Relaxed structures: Cs2PbGeI6

Biaxial strain was applied to Cs2PbGeI6 in the (001) plane. Positive strain is tensile. The atoms and the rest of the lattice relaxed, so that the only stress is the imposed one.

Cs2PbGeI6 (Fm-3m), +1% biaxial strain in the (001) plane, relaxed in PBEsol:
{"group": "I4/mmm", "cell": {"a": 8.628, "c": 12.051}, "sites": [["Cs", "4d", 0, 0.5, 0.25], ["Ge", "2a", 0, 0, 0], ["I", "4e", 0, 0, 0.2416], ["I", "8h", 0.2415, 0.2415, 0], ["Pb", "2b", 0, 0, 0.5]]}

Cs2PbGeI6 (Fm-3m), +2% biaxial strain in the (001) plane, relaxed in PBEsol:
{"group": "I4/mmm", "cell": {"a": 8.713, "c": 12.022}, "sites": [["Cs", "4d", 0, 0.5, 0.25], ["Ge", "2a", 0, 0, 0], ["I", "4e", 0, 0, 0.2416], ["I", "8h", 0.2415, 0.2415, 0], ["Pb", "2b", 0, 0, 0.5]]}

Cs2PbGeI6 (Fm-3m), +3% biaxial strain in the (001) plane, relaxed in PBEsol:
{"group": "I4/mmm", "cell": {"a": 8.798, "c": 11.995}, "sites": [["Cs", "4d", 0, 0.5, 0.25], ["Ge", "2a", 0, 0, 0], ["I", "4e", 0, 0, 0.2416], ["I", "8h", 0.2415, 0.2415, 0], ["Pb", "2b", 0, 0, 0.5]]}

Cs2PbGeI6 (Fm-3m), +3% biaxial strain in the (001) plane, other dimensions held, relaxed in PBEsol:
{"group": "I4/mmm", "cell": {"a": 8.798, "c": 12.081}, "sites": [["Cs", "4d", 0, 0.5, 0.25], ["Ge", "2a", 0, 0, 0], ["I", "4e", 0, 0, 0.2415], ["I", "8h", 0.2415, 0.2415, 0], ["Pb", "2b", 0, 0, 0.5]]}
